Relaxed structures: SnS2

In a sheet of SnS2, a fraction x of the S atoms was replaced by Se. Every composition used one cell of 12 atoms with 8 of these sites, and the atoms and the in-plane lattice relaxed.

A sheet of Sn4Se3S5, relaxed in r2SCAN (VASP):
12
Lattice="7.4605 0.0034 0 -3.7273 6.4627 0 0 0 16.01" pbc="T T F"
Se 1.864 1.079 6.375
S 3.729 4.313 6.546
S 5.599 1.077 6.554
S 0.006 4.309 6.554
Sn 3.731 0.001 7.992
Sn 1.876 3.238 7.991
Sn 5.587 3.24 7.995
Sn 3.734 6.455 7.991
S 3.725 2.156 9.429
S -1.866 5.392 9.429
Se 0.006 2.152 9.598
Se 1.869 5.387 9.606

A sheet of Sn4Se3S5, relaxed in PBEsol (Quantum ESPRESSO):
12
Lattice="7.4011 0.0032 0 -3.6978 6.4111 0 0 0 16.01" pbc="T T F"
Se 1.85 1.07 6.364
S 5.553 1.068 6.541
S 0.006 4.275 6.541
S 3.699 4.279 6.532
Sn 3.701 0.001 7.994
Sn 1.86 3.212 7.99
Sn 5.543 3.214 7.995
Sn 3.704 6.404 7.99
S 3.694 2.14 9.443
S -1.852 5.349 9.443
Se 0.007 2.134 9.61
Se 1.856 5.343 9.618

A sheet of Sn4Se3S5, relaxed in LDA (GPAW):
12
Lattice="7.3346 0.0033 0 -3.6645 6.3536 0 0 0 16.01" pbc="T T F"
Se 1.833 1.061 6.375
S 5.503 1.058 6.549
S 0.006 4.237 6.549
S 3.666 4.24 6.541
Sn 3.668 0.002 7.995
Sn 1.844 3.183 7.99
Sn 5.494 3.185 7.995
Sn 3.67 6.347 7.99
S 3.661 2.121 9.435
S -1.836 5.301 9.435
Se 0.007 2.115 9.599
Se 1.839 5.295 9.606

A sheet of SnSeS, relaxed in r2SCAN (VASP):
12
Lattice="7.4992 -0.0069 0 -3.7556 6.5048 0 0 0 16.0301" pbc="T T F"
Se 1.878 1.084 6.408
Se 0 4.336 6.408
S 5.617 1.075 6.586
S 3.739 4.327 6.586
Sn 0 0 8.015
Sn 3.75 -0.003 8.015
Sn 1.872 3.249 8.015
Sn -1.878 3.252 8.015
S 0.004 2.171 9.445
S -1.873 5.423 9.445
Se 3.744 2.161 9.622
Se 1.866 5.414 9.622

A sheet of SnSeS, relaxed in rSCAN (VASP):
12
Lattice="7.499 -0.0069 0 -3.7555 6.5046 0 0 0 16.0301" pbc="T T F"
Se 1.877 1.084 6.409
Se 0 4.336 6.409
S 5.617 1.075 6.589
S 3.739 4.327 6.589
Sn 0 0 8.015
Sn 3.75 -0.003 8.015
Sn 1.872 3.249 8.015
Sn -1.878 3.252 8.015
S 0.005 2.171 9.441
S -1.873 5.423 9.441
Se 3.744 2.162 9.621
Se 1.866 5.414 9.621

A sheet of Sn2Se3S, relaxed in r2SCAN (VASP):
12
Lattice="7.5875 0 0 -3.7937 6.5709 0 0 0 16.0703" pbc="T T F"
Se 5.691 1.102 6.445
Se -0.006 4.377 6.445
Se 3.799 4.377 6.445
S 1.897 1.095 6.622
Sn 0 0 8.035
Sn 3.794 0 8.035
Sn -1.897 3.285 8.035
Sn 1.897 3.285 8.035
S 1.897 5.476 9.448
Se -0.006 2.194 9.626
Se 3.799 2.194 9.626
Se -1.897 5.469 9.626

A sheet of Sn2Se3S, relaxed in PBEsol (Quantum ESPRESSO):
12
Lattice="7.5197 0 0 -3.7599 6.5123 0 0 0 16.0703" pbc="T T F"
Se 5.64 1.092 6.431
Se -0.006 4.338 6.431
Se 3.766 4.338 6.431
S 1.88 1.085 6.608
Sn 0 0 8.035
Sn 3.76 0 8.035
Sn -1.88 3.256 8.035
Sn 1.88 3.256 8.035
S 1.88 5.427 9.463
Se -0.006 2.174 9.639
Se 3.766 2.174 9.639
Se -1.88 5.42 9.639

A sheet of SnSe2, relaxed in rSCAN (VASP):
12
Lattice="7.6738 0 0 -3.8369 6.6457 0 0 0 16.1105" pbc="T T F"
Se 1.918 1.108 6.482
Se 5.755 1.108 6.482
Se 0 4.43 6.482
Se 3.837 4.43 6.482
Sn 0 0 8.055
Sn 3.837 0 8.055
Sn -1.918 3.323 8.055
Sn 1.918 3.323 8.055
Se 0 2.215 9.628
Se 3.837 2.215 9.628
Se -1.918 5.538 9.628
Se 1.918 5.538 9.628
